Relaxed structures: NpH2

In NpH2, one Np atom in 8 was replaced by Ti, Zr or La. All runs used one cell of 24 atoms, in which the atoms and the lattice relaxed.

NpH2 (Fm-3m), spin-polarized, not the ground state, relaxed in LDA:
{"group": "Fm-3m", "cell": {"a": 5.09}, "sites": [["H", "8c", 0.25, 0.25, 0.25], ["Np", "4a", 0, 0, 0]]}

Ti substituting for Np in NpH2 (Fm-3m), 1 in 8, spin-polarized, not the ground state, relaxed in PBEsol:
{"group": "Fm-3m", "cell": {"a": 10.092}, "sites": [["H", "32f", 0.1127, 0.1127, 0.1127], ["H", "32f", 0.1247, 0.1247, 0.3753], ["Np", "4b", 0, 0, 0.5], ["Np", "24d", 0, 0.25, 0.25], ["Ti", "4a", 0, 0, 0]]}

Ti substituting for Np in NpH2 (Fm-3m), 1 in 8, spin-polarized, not the ground state, relaxed in LDA:
{"group": "Fm-3m", "cell": {"a": 9.988}, "sites": [["H", "32f", 0.1124, 0.1124, 0.1124], ["H", "32f", 0.1247, 0.1247, 0.3753], ["Np", "4b", 0, 0, 0.5], ["Np", "24d", 0, 0.25, 0.25], ["Ti", "4a", 0, 0, 0]]}

Ti substituting for Np in NpH2 (Fm-3m), 1 in 8, spin-polarized, not the ground state, relaxed in r2SCAN (doubtful):
{"group": "Fm-3m", "cell": {"a": 10.521}, "sites": [["H", "32f", 0.1131, 0.1131, 0.1131], ["H", "32f", 0.1256, 0.1256, 0.3744], ["Np", "4b", 0, 0, 0.5], ["Np", "24d", 0, 0.25, 0.25], ["Ti", "4a", 0, 0, 0]]}

Zr substituting for Np in NpH2 (Fm-3m), 1 in 8, spin-polarized, not the ground state, relaxed in PBEsol:
{"group": "Fm-3m", "cell": {"a": 10.195}, "sites": [["H", "32f", 0.1177, 0.1177, 0.1177], ["H", "32f", 0.125, 0.125, 0.375], ["Np", "4b", 0, 0, 0.5], ["Np", "24d", 0, 0.25, 0.25], ["Zr", "4a", 0, 0, 0]]}

Zr substituting for Np in NpH2 (Fm-3m), 1 in 8, spin-polarized, not the ground state, relaxed in LDA:
{"group": "Fm-3m", "cell": {"a": 10.097}, "sites": [["H", "32f", 0.1178, 0.1178, 0.1178], ["H", "32f", 0.1249, 0.1249, 0.3751], ["Np", "4b", 0, 0, 0.5], ["Np", "24d", 0, 0.25, 0.25], ["Zr", "4a", 0, 0, 0]]}

La substituting for Np in NpH2 (Fm-3m), 1 in 8, spin-polarized, not the ground state, relaxed in PBEsol:
{"group": "Fm-3m", "cell": {"a": 10.423}, "sites": [["H", "32f", 0.1252, 0.1252, 0.3748], ["H", "32f", 0.1306, 0.1306, 0.1306], ["La", "4a", 0, 0, 0], ["Np", "4b", 0, 0, 0.5], ["Np", "24d", 0, 0.25, 0.25]]}

La substituting for Np in NpH2 (Fm-3m), 1 in 8, spin-polarized, not the ground state, relaxed in LDA:
{"group": "Fm-3m", "cell": {"a": 10.315}, "sites": [["H", "32f", 0.1252, 0.1252, 0.3748], ["H", "32f", 0.131, 0.131, 0.131], ["La", "4a", 0, 0, 0], ["Np", "4b", 0, 0, 0.5], ["Np", "24d", 0, 0.25, 0.25]]}
